Relaxed structures: In3AlN4

One point defect at a time was put into In3AlN4: N vacancy (next to 2 Al and 2 In); In vacancy (site 2 of 2); O interstitial. The perfect cell has 32 atoms. Its lattice was held, and the atoms relaxed.

A neutral N vacancy (next to 2 Al and 2 In) in In3AlN4 (Amm2), 32-atom cell, relaxed in r2SCAN:
{"group": "Imm2", "cell": {"a": 6.858, "b": 13.648, "c": 9.706}, "sites": [["Al", "4d", 0, 0.1524, 0.5181], ["Al", "4d", 0, 0.3811, 0.5026], ["In", "4c", 0.2308, 0, 0.2523], ["In", "4c", 0.2494, 0, 0.747], ["In", "4d", 0, 0.1246, 0.0006], ["In", "4d", 0, 0.3756, 0.9971], ["In", "8e", 0.2471, 0.2476, 0.2506], ["N", "2a", 0, 0, 0.8722], ["N", "2b", 0, 0.5, 0.3907], ["N", "2b", 0, 0.5, 0.8687], ["N", "4d", 0, 0.2494, 0.873], ["N", "4d", 0, 0.2583, 0.3943], ["N", "8e", 0.2289, 0.3759, 0.6134], ["N", "8e", 0.2292, 0.1265, 0.6121]]}

A neutral N vacancy (next to 2 Al and 2 In) in In3AlN4 (Amm2), 32-atom cell, relaxed in PBEsol:
{"group": "Imm2", "cell": {"a": 6.847, "b": 13.635, "c": 9.683}, "sites": [["Al", "4d", 0, 0.119, 0.4975], ["Al", "4d", 0, 0.3489, 0.4833], ["In", "4c", 0.2306, 0.5, 0.7472], ["In", "4c", 0.2496, 0.5, 0.2527], ["In", "4d", 0, 0.1245, 0.0029], ["In", "4d", 0, 0.3754, 0.9991], ["In", "8e", 0.2472, 0.2521, 0.7497], ["N", "2a", 0, 0, 0.1312], ["N", "2a", 0, 0, 0.6096], ["N", "2b", 0, 0.5, 0.1275], ["N", "4d", 0, 0.2417, 0.6065], ["N", "4d", 0, 0.2508, 0.127], ["N", "8e", 0.2296, 0.1241, 0.3859], ["N", "8e", 0.2301, 0.3739, 0.3876]]}

A neutral In vacancy (site 2 of 2) in In3AlN4 (Amm2), 32-atom cell, spin-polarized, relaxed in r2SCAN:
31
Lattice="0 -6.8582 0 6.8241 -3.4291 4.8528 -6.8241 3.4291 4.8528" pbc="T T T"
In 0.031 -0.027 0.029
N -0.15 -1.926 0.977
N -0.001 -5.042 1.107
In -1.701 -5.162 2.433
In 1.706 -5.085 2.419
In -1.668 -1.724 2.466
N 1.706 -3.352 3.58
N -1.721 -3.451 3.661
N 5.133 -3.451 3.661
N 5.11 -6.872 3.832
N -5.118 -0.043 3.811
N -1.698 -0.014 3.832
N 1.706 -6.618 4.021
In 0.035 -3.382 4.825
In 3.377 -3.382 4.825
Al -3.423 -0.09 4.825
Al -0.035 -6.825 4.92
Al 3.447 -6.825 4.92
In -3.443 -3.456 4.882
N -3.262 1.503 5.83
N 3.421 -8.412 5.979
N -0.04 -5.235 5.984
N 3.452 -5.235 5.984
N -3.411 -1.613 5.96
N -0.009 -1.554 5.979
In 1.706 -5.16 7.243
In -1.744 -5.153 7.319
In -1.711 -1.733 7.285
In 1.706 -1.743 7.273
N 1.706 -6.874 8.475
Al 0.011 -3.519 9.678

A neutral In vacancy (site 2 of 2) in In3AlN4 (Amm2), 32-atom cell, spin-polarized, relaxed in PBEsol:
31
Lattice="0 -6.8474 0 6.8175 -3.4237 4.8416 -6.8175 3.4237 4.8416" pbc="T T T"
In 0.033 -0.046 0.032
N -0.113 -1.914 0.997
N 0 -5.038 1.099
In -1.694 -5.151 2.423
In 1.704 -5.135 2.395
In -1.638 -1.709 2.443
N -1.725 -3.433 3.639
N 1.704 -3.445 3.636
N 5.102 -6.856 3.812
N -5.113 -0.033 3.793
N -1.693 -0.008 3.812
N 1.704 -6.606 4.005
In -0.001 -3.375 4.836
In 3.41 -3.375 4.836
Al -3.42 -0.065 4.82
Al -0.025 -6.807 4.889
Al 3.434 -6.807 4.889
In -3.441 -3.47 4.873
N -3.296 1.51 5.838
N -3.408 -1.614 5.94
N 3.417 -8.395 5.962
N -0.037 -5.22 5.974
N 3.445 -5.22 5.974
N -0.008 -1.548 5.962
In 1.704 -5.141 7.237
In -1.771 -5.133 7.285
In -1.714 -1.727 7.265
In 1.704 -1.737 7.255
N 1.704 -6.856 8.45
N -1.684 -0.009 8.481
Al 0.011 -3.489 9.662

A neutral O interstitial in In3AlN4 (Amm2), 32-atom cell, relaxed in r2SCAN:
33
Lattice="0 -6.8582 0 6.8241 -3.4291 4.8528 -6.8241 3.4291 4.8528" pbc="T T T"
N 0.026 -4.981 1.088
N 0.026 -1.855 1.088
In -1.721 -5.058 2.326
In -1.721 -1.779 2.326
In 1.71 -5.151 2.431
In 1.71 -1.686 2.431
N -2.308 0.011 3.458
N -5.06 -3.418 3.649
N 1.729 -3.418 3.621
O -0.765 0.011 3.607
N -1.662 -3.418 3.653
N 1.885 -6.847 3.794
N 5.18 -6.847 3.783
N -5.159 0.011 3.833
Al 3.496 -6.847 4.794
In 3.44 -3.418 4.846
In -6.784 -3.418 4.864
In -3.368 -3.418 4.892
In 0.052 -3.418 4.875
Al -3.544 0.011 4.907
Al 0.354 -6.847 4.978
N 3.407 -8.393 5.886
N 3.407 -5.301 5.886
N 0.09 -5.27 5.993
N -3.392 -1.556 5.978
N 0.09 -1.566 5.993
N -3.392 1.578 5.978
In -1.658 -5.143 7.258
In 1.788 -5.112 7.307
In -1.658 -1.694 7.258
In 1.788 -1.724 7.307
N -1.664 0.011 8.487
Al 0.011 -3.418 9.689

A neutral O interstitial in In3AlN4 (Amm2), 32-atom cell, relaxed in PBEsol:
33
Lattice="0 -6.8474 0 6.8175 -3.4237 4.8416 -6.8175 3.4237 4.8416" pbc="T T T"
N 0.023 -4.976 1.087
N 0.023 -1.849 1.087
In -1.729 -5.045 2.312
In -1.729 -1.781 2.312
In 1.706 -5.144 2.423
In 1.706 -1.682 2.423
N -2.27 0.011 3.45
N -5.058 -3.413 3.644
N -1.663 -3.413 3.643
N 1.723 -3.413 3.609
O -0.75 0.011 3.599
N 1.883 -6.837 3.775
N 5.177 -6.837 3.772
N -5.144 0.011 3.822
Al 3.492 -6.837 4.775
In 3.43 -3.413 4.833
In -6.781 -3.413 4.855
In -3.365 -3.413 4.882
In 0.05 -3.413 4.863
Al -3.526 0.011 4.891
Al 0.362 -6.837 4.977
N 3.392 -8.383 5.87
N 3.392 -5.29 5.87
N 0.087 -5.254 5.988
N -3.386 -1.558 5.968
N 0.087 -1.571 5.988
N -3.386 1.579 5.968
In -1.658 -5.133 7.245
In -1.658 -1.693 7.245
In 1.783 -5.103 7.294
In 1.783 -1.723 7.294
N -1.666 0.011 8.47
Al 0.014 -3.413 9.665
